Relaxed structures: LaBiAl2O6

A uniaxial stress strained LaBiAl2O6 along [001]. Positive strain is tensile. The atoms and the rest of the lattice relaxed, so that the only stress is the imposed one.

LaBiAl2O6 (I-42m), -0.5% uniaxial strain along [001], relaxed in r2SCAN (VASP):
{"group": "I-42m", "cell": {"a": 5.333, "c": 7.578}, "sites": [["Al", "4d", 0, 0.5, 0.25], ["Bi", "2b", 0, 0, 0.5], ["La", "2a", 0, 0, 0], ["O", "4c", 0, 0.5, 0], ["O", "8i", 0.2133, 0.2133, 0.2543]]}

LaBiAl2O6 (I-42m), -0.5% uniaxial strain along [001], relaxed in PBEsol (VASP):
{"group": "I-42m", "cell": {"a": 5.32, "c": 7.572}, "sites": [["Al", "4d", 0, 0.5, 0.25], ["Bi", "2b", 0, 0, 0.5], ["La", "2a", 0, 0, 0], ["O", "4c", 0, 0.5, 0], ["O", "8i", 0.2114, 0.2114, 0.2536]]}

LaBiAl2O6 (I-42m), -1% uniaxial strain along [001], relaxed in r2SCAN (VASP):
{"group": "I-42m", "cell": {"a": 5.342, "c": 7.54}, "sites": [["Al", "4d", 0, 0.5, 0.25], ["Bi", "2b", 0, 0, 0.5], ["La", "2a", 0, 0, 0], ["O", "4c", 0, 0.5, 0], ["O", "8i", 0.2139, 0.2139, 0.2542]]}

LaBiAl2O6 (I-42m), -1% uniaxial strain along [001], relaxed in PBEsol (VASP):
{"group": "I-42m", "cell": {"a": 5.328, "c": 7.534}, "sites": [["Al", "4d", 0, 0.5, 0.25], ["Bi", "2b", 0, 0, 0.5], ["La", "2a", 0, 0, 0], ["O", "4c", 0, 0.5, 0], ["O", "8i", 0.212, 0.212, 0.2536]]}

LaBiAl2O6 (I-42m), -1.5% uniaxial strain along [001], relaxed in r2SCAN (VASP):
{"group": "I-42m", "cell": {"a": 5.351, "c": 7.502}, "sites": [["Al", "4d", 0, 0.5, 0.25], ["Bi", "2b", 0, 0, 0.5], ["La", "2a", 0, 0, 0], ["O", "4c", 0, 0.5, 0], ["O", "8i", 0.2145, 0.2145, 0.2541]]}

LaBiAl2O6 (I-42m), -1.5% uniaxial strain along [001], relaxed in PBEsol (VASP):
{"group": "I-42m", "cell": {"a": 5.337, "c": 7.496}, "sites": [["Al", "4d", 0, 0.5, 0.25], ["Bi", "2b", 0, 0, 0.5], ["La", "2a", 0, 0, 0], ["O", "4c", 0, 0.5, 0], ["O", "8i", 0.2127, 0.2127, 0.2535]]}

LaBiAl2O6 (I-42m), -1.5% uniaxial strain along [001], other dimensions held, relaxed in r2SCAN (VASP):
{"group": "I-42m", "cell": {"a": 5.325, "c": 7.502}, "sites": [["Al", "4d", 0, 0.5, 0.25], ["Bi", "2b", 0, 0, 0.5], ["La", "2a", 0, 0, 0], ["O", "4c", 0, 0.5, 0], ["O", "8i", 0.2149, 0.2149, 0.2541]]}

LaBiAl2O6 (I-42m), -1.5% uniaxial strain along [001], other dimensions held, relaxed in PBEsol (VASP):
{"group": "I-42m", "cell": {"a": 5.311, "c": 7.496}, "sites": [["Al", "4d", 0, 0.5, 0.25], ["Bi", "2b", 0, 0, 0.5], ["La", "2a", 0, 0, 0], ["O", "4c", 0, 0.5, 0], ["O", "8i", 0.2131, 0.2131, 0.2536]]}
